Relaxed structures: As2Te3

In As2Te3, one Te atom in 21 (6-fold site) was replaced by P, Br or Bi. All runs used one cell of 35 atoms, in which the atoms and the lattice relaxed.

As2Te3 (P-1), relaxed in rVV10 (our DFT code):
{"group": "P-1", "cell": {"a": 4.156, "b": 4.159, "c": 10.186, "alpha": 89.97, "beta": 78.23, "gamma": 60.09}, "sites": [["As", "2i", 0.2057, 0.3958, 0.1912], ["Te", "1a", 0, 0, 0], ["Te", "2i", 0.4308, 0.7822, 0.3536]]}

As2Te3 (P-1), relaxed in r2SCAN+D3(BJ) (VASP):
{"group": "P-1", "cell": {"a": 4.041, "b": 4.042, "c": 10.222, "alpha": 78.7, "beta": 78.64, "gamma": 60.04}, "sites": [["As", "2i", 0.3947, 0.3938, 0.8152], ["Te", "1a", 0, 0, 0], ["Te", "2i", 0.2187, 0.2209, 0.3444]]}

As2Te3 (P-1), relaxed in HSE06+D3(BJ) (our DFT code):
{"group": "P-1", "cell": {"a": 3.982, "b": 3.984, "c": 9.739, "alpha": 78.22, "beta": 78.23, "gamma": 60.02}, "sites": [["As", "2i", 0.3969, 0.3971, 0.8092], ["Te", "1a", 0, 0, 0], ["Te", "2i", 0.2146, 0.2141, 0.3573]]}

P substituting for Te (6-fold site) in As2Te3 (P-1), 1 in 21, relaxed in rVV10 (our DFT code):
35
Lattice="-10.7622 1.9479 0.0078 -7.3035 -8.4609 -0.0183 -2.2753 4.1753 9.7798" pbc="T T T"
Te -7.184 -4.157 0.014
Te -10.757 -2.178 0.023
P -17.939 -6.329 0.093
As -8.364 -6.669 1.573
As -8.674 1.968 1.602
As -12.052 -0.284 1.799
As -4.914 -4.285 1.877
As -8.539 -2.226 1.915
As -4.839 -0.046 2.035
As -11.957 -4.41 2.063
Te -9.59 0.027 3.401
Te -2.278 0.033 3.418
Te -16.793 -4.3 3.463
Te -9.544 -4.222 3.522
Te -13.113 -2.188 3.491
Te -5.957 -2.087 3.539
Te -5.874 2.098 3.616
Te -14.334 -4.313 6.23
Te -14.3 -0.144 6.225
Te -7.154 -0.072 6.222
Te -3.463 2.082 6.206
Te -10.671 -2.19 6.325
Te -10.702 2.043 6.276
Te -17.976 -2.245 6.367
As -12.063 -4.438 7.791
As -4.891 -0.133 7.819
As -8.364 1.856 7.84
As -15.658 -2.377 7.905
As -12.034 -0.309 7.856
As -11.927 3.925 7.876
As -8.507 -2.446 8.249
Te -13.058 -2.204 9.738
Te -5.858 2.115 9.722
Te -16.623 -0.106 9.76
Te -9.423 4.178 9.768

P substituting for Te (6-fold site) in As2Te3 (P-1), 1 in 21, relaxed in r2SCAN+D3(BJ) (VASP):
35
Lattice="-10.4445 1.9445 -0.0083 -7.0307 -8.1298 -0.0095 -2.2191 4.0266 9.8378" pbc="T T T"
Te -6.978 -4.013 0.002
Te -10.445 -2.073 0.016
P -17.362 -6.027 0.099
As -8.042 -6.362 1.556
As -8.387 1.965 1.552
As -11.658 -0.169 1.738
As -4.737 -4.074 1.824
As -8.26 -2.083 1.875
As -11.571 -4.172 1.995
As -4.664 0.015 2.002
Te -9.31 0.072 3.339
Te -16.269 -4.082 3.363
Te -12.727 -2.023 3.398
Te -2.227 0.044 3.371
Te -9.257 -4.032 3.451
Te -5.784 -1.988 3.474
Te -5.73 2.052 3.519
Te -13.858 -0.091 6.35
Te -3.348 2.005 6.331
Te -13.846 -4.116 6.369
Te -10.334 -2.086 6.438
Te -6.92 -0.073 6.379
Te -10.371 2.012 6.395
Te -17.403 -2.105 6.479
As -11.63 -4.206 7.894
As -4.687 -0.067 7.92
As -8.073 1.85 7.94
As -15.125 -2.195 8.015
As -11.633 -0.237 7.956
As -11.534 3.861 7.978
As -8.189 -2.311 8.349
Te -12.672 -2.107 9.792
Te -16.138 -0.053 9.803
Te -5.703 2.03 9.777
Te -9.179 4.033 9.808

P substituting for Te (6-fold site) in As2Te3 (P-1), 1 in 21, relaxed in HSE06+D3(BJ) (our DFT code):
35
Lattice="-10.2979 1.8885 0.0031 -6.9562 -8.025 -0.0045 -2.1885 3.9637 9.3669" pbc="T T T"
Te -13.717 -4.043 -0.001
Te -6.875 -3.961 0.013
Te -10.296 -2.056 0.005
P -17.174 -6.025 0.063
As -7.998 -6.3 1.531
As -8.298 1.893 1.526
As -11.504 -0.175 1.699
As -4.67 -4.058 1.798
As -8.14 -2.076 1.826
As -4.616 -0.017 1.92
As -11.43 -4.146 1.955
Te -2.189 0.04 3.313
Te -9.158 0.055 3.31
Te -16.034 -4.049 3.356
Te -9.102 -4.022 3.382
Te -12.527 -2.008 3.372
Te -5.699 -1.962 3.422
Te -5.665 2.018 3.446
Te -13.668 -0.1 5.939
Te -3.305 1.982 5.938
Te -13.662 -4.069 5.963
Te -17.164 -2.106 6.04
Te -10.183 -2.07 6.009
Te -6.841 -0.077 5.962
Te -10.239 1.982 6.013
As -11.485 -4.189 7.527
As -11.477 -0.249 7.531
As -4.665 -0.12 7.518
As -8.019 1.795 7.544
As -14.953 -2.222 7.569
As -11.459 3.792 7.604
As -8.124 -2.322 7.864
Te -12.498 -2.086 9.343
Te -5.614 2.015 9.335
Te -9.027 3.968 9.365

Br substituting for Te (6-fold site) in As2Te3 (P-1), 1 in 21, relaxed in rVV10 (our DFT code):
{"group": "P-1", "cell": {"a": 10.938, "b": 11.03, "c": 11.083, "alpha": 60.21, "beta": 73.18, "gamma": 64.36}, "sites": [["As", "2i", 0.1735, 0.2681, 0.3169], ["As", "2i", 0.1863, 0.8307, 0.4624], ["As", "2i", 0.1867, 0.5457, 0.8847], ["As", "2i", 0.1871, 0.4111, 0.6], ["As", "2i", 0.2069, 0.9708, 0.7387], ["As", "2i", 0.2075, 0.1133, 0.0295], ["As", "2i", 0.2076, 0.6801, 0.1723], ["Br", "1a", 0, 0, 0], ["Te", "2i", 0.0012, 0.8555, 0.7152], ["Te", "2i", 0.0013, 0.7146, 0.4286], ["Te", "2i", 0.0018, 0.4271, 0.8568], ["Te", "2i", 0.3515, 0.5324, 0.6315], ["Te", "2i", 0.3515, 0.9619, 0.493], ["Te", "2i", 0.3522, 0.2431, 0.062], ["Te", "2i", 0.3524, 0.3927, 0.342], ["Te", "2i", 0.3588, 0.1039, 0.7722], ["Te", "2i", 0.3588, 0.6701, 0.9169], ["Te", "2i", 0.3594, 0.8137, 0.207]]}

Br substituting for Te (6-fold site) in As2Te3 (P-1), 1 in 21, relaxed in r2SCAN+D3(BJ) (VASP):
{"group": "P-1", "cell": {"a": 10.736, "b": 10.75, "c": 10.948, "alpha": 65.16, "beta": 82.27, "gamma": 60.25}, "sites": [["As", "2i", 0.0282, 0.8606, 0.7924], ["As", "2i", 0.1153, 0.4293, 0.1768], ["As", "2i", 0.1707, 0.1466, 0.7943], ["As", "2i", 0.2578, 0.7098, 0.2069], ["As", "2i", 0.3169, 0.4127, 0.8363], ["As", "2i", 0.4045, 0.0134, 0.1779], ["As", "2i", 0.4661, 0.7011, 0.8211], ["Br", "1a", 0, 0, 0], ["Te", "2i", 0.0628, 0.6904, 0.6575], ["Te", "2i", 0.0828, 0.5888, 0.3526], ["Te", "2i", 0.1427, 0.2832, 0.0015], ["Te", "2i", 0.208, 0.9746, 0.6462], ["Te", "2i", 0.2285, 0.8791, 0.3533], ["Te", "2i", 0.2847, 0.5709, 0.0025], ["Te", "2i", 0.3426, 0.2603, 0.6573], ["Te", "2i", 0.368, 0.1693, 0.3399], ["Te", "2i", 0.4269, 0.8582, 0.997], ["Te", "2i", 0.494, 0.5399, 0.6571]]}

Br substituting for Te (6-fold site) in As2Te3 (P-1), 1 in 21, relaxed in HSE06+D3(BJ) (our DFT code):
{"group": "P-1", "cell": {"a": 10.53, "b": 10.543, "c": 10.548, "alpha": 119.95, "beta": 106.73, "gamma": 98.02}, "sites": [["As", "2i", 0.1688, 0.7312, 0.414], ["As", "2i", 0.1852, 0.5854, 0.989], ["As", "2i", 0.1859, 0.4575, 0.5728], ["As", "2i", 0.1861, 0.1663, 0.7048], ["As", "2i", 0.2056, 0.0287, 0.2876], ["As", "2i", 0.2069, 0.8871, 0.8588], ["As", "2i", 0.2101, 0.3194, 0.15], ["Br", "1a", 0, 0, 0], ["Te", "2i", 0.0011, 0.2835, 0.8583], ["Te", "2i", 0.0014, 0.1432, 0.4276], ["Te", "2i", 0.0016, 0.5752, 0.7169], ["Te", "2i", 0.3531, 0.0369, 0.5441], ["Te", "2i", 0.3543, 0.7578, 0.6949], ["Te", "2i", 0.3543, 0.6086, 0.2648], ["Te", "2i", 0.3546, 0.4674, 0.8359], ["Te", "2i", 0.3631, 0.8959, 0.1261], ["Te", "2i", 0.3652, 0.3334, 0.4168], ["Te", "2i", 0.3655, 0.1863, 0.979]]}

Bi substituting for Te (6-fold site) in As2Te3 (P-1), 1 in 21, relaxed in rVV10 (our DFT code):
{"group": "P-1", "cell": {"a": 10.971, "b": 10.995, "c": 11.014, "alpha": 60.16, "beta": 81.59, "gamma": 64.66}, "sites": [["As", "2i", 0.1867, 0.7183, 0.2511], ["As", "2i", 0.1869, 0.8704, 0.8213], ["As", "2i", 0.1886, 0.1468, 0.9742], ["As", "2i", 0.1897, 0.4362, 0.1149], ["As", "2i", 0.1904, 0.0014, 0.397], ["As", "2i", 0.1989, 0.2867, 0.5407], ["As", "2i", 0.2113, 0.5643, 0.6901], ["Bi", "1a", 0, 0, 0], ["Te", "2i", 0.0013, 0.2851, 0.1417], ["Te", "2i", 0.0028, 0.1405, 0.5733], ["Te", "2i", 0.0048, 0.5689, 0.287], ["Te", "2i", 0.3526, 0.595, 0.081], ["Te", "2i", 0.3528, 0.8836, 0.2185], ["Te", "2i", 0.3537, 0.0193, 0.7957], ["Te", "2i", 0.355, 0.165, 0.3653], ["Te", "2i", 0.3618, 0.7336, 0.6436], ["Te", "2i", 0.362, 0.3112, 0.9386], ["Te", "2i", 0.3633, 0.4407, 0.5154]]}

Bi substituting for Te (6-fold site) in As2Te3 (P-1), 1 in 21, relaxed in r2SCAN+D3(BJ) (VASP):
{"group": "P-1", "cell": {"a": 10.671, "b": 10.699, "c": 10.9, "alpha": 82.16, "beta": 65.76, "gamma": 60.21}, "sites": [["As", "2i", 0.0053, 0.397, 0.1849], ["As", "2i", 0.1246, 0.1788, 0.8185], ["As", "2i", 0.1549, 0.9745, 0.1796], ["As", "2i", 0.277, 0.7503, 0.8174], ["As", "2i", 0.2901, 0.5401, 0.1937], ["As", "2i", 0.4333, 0.3133, 0.7917], ["As", "2i", 0.4413, 0.1134, 0.1834], ["Bi", "1a", 0, 0, 0], ["Te", "2i", 0.026, 0.7946, 0.3451], ["Te", "2i", 0.1077, 0.7835, 0.656], ["Te", "2i", 0.1414, 0.5723, 0.0021], ["Te", "2i", 0.1721, 0.3644, 0.347], ["Te", "2i", 0.2603, 0.3578, 0.6465], ["Te", "2i", 0.2857, 0.1421, 0.0022], ["Te", "2i", 0.3181, 0.9381, 0.3544], ["Te", "2i", 0.3978, 0.9202, 0.6543], ["Te", "2i", 0.4306, 0.7136, 0.9949], ["Te", "2i", 0.4451, 0.5153, 0.357]]}

Bi substituting for Te (6-fold site) in As2Te3 (P-1), 1 in 21, relaxed in SCAN+rVV10 (VASP):
{"group": "P-1", "cell": {"a": 10.651, "b": 10.674, "c": 10.819, "alpha": 81.91, "beta": 65.51, "gamma": 60.16}, "sites": [["As", "2i", 0.0068, 0.3972, 0.186], ["As", "2i", 0.1316, 0.1752, 0.8163], ["As", "2i", 0.1527, 0.9694, 0.1833], ["As", "2i", 0.2755, 0.7481, 0.8165], ["As", "2i", 0.294, 0.5402, 0.1882], ["As", "2i", 0.4245, 0.3163, 0.806], ["As", "2i", 0.4383, 0.1107, 0.1856], ["Bi", "1a", 0, 0, 0], ["Te", "2i", 0.0272, 0.7936, 0.3463], ["Te", "2i", 0.112, 0.7821, 0.6541], ["Te", "2i", 0.1428, 0.5714, 0.0002], ["Te", "2i", 0.1714, 0.3636, 0.348], ["Te", "2i", 0.2599, 0.3569, 0.6477], ["Te", "2i", 0.2863, 0.1423, 0.9998], ["Te", "2i", 0.3186, 0.9357, 0.3527], ["Te", "2i", 0.3996, 0.9215, 0.6527], ["Te", "2i", 0.4292, 0.7137, 0.9994], ["Te", "2i", 0.4488, 0.5131, 0.3534]]}

Bi substituting for Te (6-fold site) in As2Te3 (P-1), 1 in 21, relaxed in HSE06+D3(BJ) (our DFT code):
{"group": "P-1", "cell": {"a": 10.496, "b": 10.522, "c": 10.523, "alpha": 60.15, "beta": 64.47, "gamma": 81.81}, "sites": [["As", "2i", 0.1877, 0.8252, 0.8655], ["As", "2i", 0.1882, 0.9717, 0.1469], ["As", "2i", 0.1905, 0.2539, 0.7186], ["As", "2i", 0.1913, 0.1126, 0.4349], ["As", "2i", 0.1928, 0.3987, 0.0022], ["As", "2i", 0.1938, 0.5421, 0.2887], ["As", "2i", 0.2021, 0.687, 0.5692], ["Bi", "1a", 0, 0, 0], ["Te", "2i", 0, 0.8571, 0.7142], ["Te", "2i", 0.0009, 0.2864, 0.5703], ["Te", "2i", 0.0012, 0.5715, 0.1424], ["Te", "2i", 0.3577, 0.7971, 0.018], ["Te", "2i", 0.3584, 0.0813, 0.5915], ["Te", "2i", 0.3588, 0.2208, 0.878], ["Te", "2i", 0.359, 0.3667, 0.1625], ["Te", "2i", 0.3637, 0.9396, 0.3073], ["Te", "2i", 0.3641, 0.6474, 0.7317], ["Te", "2i", 0.3658, 0.5162, 0.4394]]}
